Relaxed structures: Co5Ge2Si3

In Co5Ge2Si3, every Co atom was replaced by Ti, Ni or Ru. Each began in the structure of Co5Ge2Si3, and the atoms and the lattice relaxed within its symmetry.

Ru5Ge2Si3 (P2/m), held on the lattice of Co5Ge2Si3, relaxed in PBEsol (VASP):
{"group": "P2/m", "cell": {"a": 6.194, "b": 2.718, "c": 6.59, "beta": 93.83}, "sites": [["Ge", "2n", 0.3047, 0.5, 0.9019], ["Ru", "1a", 0, 0, 0], ["Ru", "2m", 0.1996, 0, 0.5971], ["Ru", "2m", 0.3916, 0, 0.2161], ["Si", "1h", 0.5, 0.5, 0.5], ["Si", "2n", 0.0954, 0.5, 0.3027]]}
